Trigonal LiAlW2O8 from first principles

This crystal was modelled from InAlW2O8 (P-3m1) by replacing In by Li.

The geometry is from HSE06 (VASP, 520 eV cutoff) under symmetry constraints. Values from r2SCAN (VASP) and the machine-learned potential MACE-MPA-0 follow a separate relaxation.

Computing times, on virtual CPUs of a shared Intel Xeon server
Method | k-points | One run
HSE06 (VASP) | 2×2×2 | not given
r2SCAN (VASP) | 5×5×4 | not given
rSCAN (GPAW) | 5×5×4 | 8.8 min on 4 CPUs
PBEsol0 (VASP) | 3×3×2 | not given
HSE06+BSE (VASP) | 4×4×3 | not given
MACE-MPA-0 | n/a | under 1 s on 1 CPU
One run is the wall time to compute the 12-atom cell from scratch, at fixed geometry with those k-points, plus any analysis of its bands, orbitals and charges, which differs between methods. Semilocal runs correct the energies, forces and stresses of HSE06 (VASP) for a coarse k-mesh, and a single run's time leaves them out. The time of a method with +BSE in its name includes its semilocal bands and screening, but not the run whose gap it borrows.

The cell's proportions changed by 27% as it relaxed. A machine-learned potential finds that this structure, once disturbed, distorts and gains at least 20 meV per atom. Spin-orbit coupling is left out of the properties listed below, though the crystal holds W. Optical values are for the mean permittivity over polarisations, from direct transitions, broadened by 0.1 eV or more, and lack excitons, local fields and phonons. They have a k-mesh of their own (8×8×6), which can leave them a few per cent off. For HSE06 they come from its own bands, often on a coarser mesh. The onset of absorption is not the band gap. In tests on known crystals, it was typically 23% too low in PBEsol and 8% too low in r2SCAN, but 9% too high with the hybrid HSE06. In tests on transparent crystals, the index at 589 nm was typically 11% too high in PBEsol and 6% too high in r2SCAN, and 3 or 4% off with the hybrid HSE06. The HSE06 k-mesh is coarse, which can put its gap about 0.1 eV off.

The crystal is trigonal (P-3m1). Its primitive cell in fractional coordinates:
a, b, c = 5.59, 5.59, 5.757 Å; α, β, γ = 90°, 90°, 120°
O 0.3333 0.6667 0.916
O 0.6667 0.3333 0.084
O 0.1556 0.8444 0.3031
O 0.8444 0.1556 0.6969
O 0.1556 0.3111 0.3031
O 0.8444 0.6889 0.6969
O 0.6889 0.8444 0.3031
O 0.3111 0.1556 0.6969
Al 0 0 0.5
Li 0 0 0
W 0.3333 0.6667 0.2156
W 0.6667 0.3333 0.7844

Property | HSE06 | r2SCAN | MACE-MPA-0
Band gap (eV) | 6.16 | 4.87 | n/a
Formation energy (eV/atom) | −2.336 | −2.508 | n/a
Volume per atom (Å³) | 12.98 | 12.64 | 14.02
Onset of strong absorption (10 per μm), in eV | 6.37 | 5.09 | n/a
Reflectance at 589 nm (%) | 9.2 | 11.7 | n/a
Refractive index at 589 nm | 1.87 | 2.04 | n/a

In HSE06 the gap is nearly direct; the valence edge is mainly O p; the conduction edge is mainly W d and O p. Excitons were added by the Bethe-Salpeter equation (HSE06+BSE, in VASP), on r2SCAN bands moved rigidly to the gap of HSE06. In tests, such excitons' binding energies lay 10 to 90% above those of published calculations. The ions are held still. In a polar crystal their screening weakens the real binding, at times severalfold if it is well under 1 eV. The equation's k-mesh and limited bands can put its refractive index 5% off, or 10% near the absorption edge. HSE06's gap is often 1 to 3 eV too narrow in a wide-gap crystal, and about 1 eV in a thin film, which puts the excitons too low by as much, and an index up to 15% too high. In HSE06+BSE, the lowest direct exciton's binding energy is 2.42 eV, the lowest bright exciton's energy is 3.87 eV, the onset of strong absorption is 5.06 eV and the mean refractive index at 589 nm is 1.87. The binding energy counts from the smallest direct gap, and that exciton is dark or weak.

At 0 K, PBEsol in the program VASP finds it unstable, with imaginary vibration at the zone centre (down to 30i cm⁻¹).